Relaxed structures: TiGeO4

In TiGeO4, every Ti atom was replaced by C or Sn. Each began in the structure of TiGeO4, and the atoms and the lattice relaxed within its symmetry.

GeCO4 (F-43m), unstable to distortion according to a learned potential, relaxed in PBE (VASP):
{"group": "F-43m", "cell": {"a": 7.153}, "sites": [["C", "4b", 0, 0, 0.5], ["Ge", "4d", 0.25, 0.25, 0.75], ["O", "16e", 0.1113, 0.1113, 0.6113]]}

SnGeO4 (F-43m), held on the lattice of TiGeO4, relaxed in PBE (VASP):
{"group": "F-43m", "cell": {"a": 8.22}, "sites": [["Ge", "4d", 0.25, 0.25, 0.75], ["O", "16e", 0.1312, 0.1312, 0.6312], ["Sn", "4b", 0, 0, 0.5]]}
